Relaxed structures: VCrSe2

A uniaxial stress strained VCrSe2 along [010]. Positive strain is tensile. Indices refer to the conventional cell of the ordered crystal (C2/m). On the hexagonal axes of the simpler crystal in which V and Cr aren't told apart, [010] is of the type <11-20>. The atoms and the rest of the lattice relaxed, so that the only stress is the imposed one.

VCrSe2 (C2/m), spin-polarized, relaxed in PBE (VASP):
{"group": "C2/m", "cell": {"a": 6.237, "b": 3.866, "c": 6.005, "beta": 91.78}, "sites": [["Cr", "2c", 0, 0, 0.5], ["Se", "4i", 0.1617, 0.5, 0.2466], ["V", "2a", 0, 0, 0]]}

VCrSe2 (C2/m), -2.4% uniaxial strain along [010], spin-polarized, relaxed in PBE (VASP):
{"group": "C2/m", "cell": {"a": 6.27, "b": 3.774, "c": 6.064, "beta": 91.6}, "sites": [["Cr", "2c", 0, 0, 0.5], ["Se", "4i", 0.1641, 0.5, 0.2469], ["V", "2a", 0, 0, 0]]}

VCrSe2 (C2/m), -1.2% uniaxial strain along [010], spin-polarized, relaxed in PBE (VASP):
{"group": "C2/m", "cell": {"a": 6.253, "b": 3.82, "c": 6.034, "beta": 91.7}, "sites": [["Cr", "2c", 0, 0, 0.5], ["Se", "4i", 0.1629, 0.5, 0.2468], ["V", "2a", 0, 0, 0]]}

VCrSe2 (C2/m), +1.2% uniaxial strain along [010], spin-polarized, relaxed in PBE (VASP):
{"group": "C2/m", "cell": {"a": 6.221, "b": 3.913, "c": 5.977, "beta": 91.85}, "sites": [["Cr", "2c", 0, 0, 0.5], ["Se", "4i", 0.1605, 0.5, 0.2465], ["V", "2a", 0, 0, 0]]}

VCrSe2 (C2/m), +2.4% uniaxial strain along [010], spin-polarized, relaxed in PBE (VASP):
{"group": "C2/m", "cell": {"a": 6.206, "b": 3.959, "c": 5.952, "beta": 91.88}, "sites": [["Cr", "2c", 0, 0, 0.5], ["Se", "4i", 0.1594, 0.5, 0.2464], ["V", "2a", 0, 0, 0]]}

VCrSe2 (C2/m), +2.4% uniaxial strain along [010], other dimensions held, spin-polarized, relaxed in PBE (VASP):
{"group": "C2/m", "cell": {"a": 6.237, "b": 3.959, "c": 6.005, "beta": 91.78}, "sites": [["Cr", "2c", 0, 0, 0.5], ["Se", "4i", 0.1604, 0.5, 0.2459], ["V", "2a", 0, 0, 0]]}
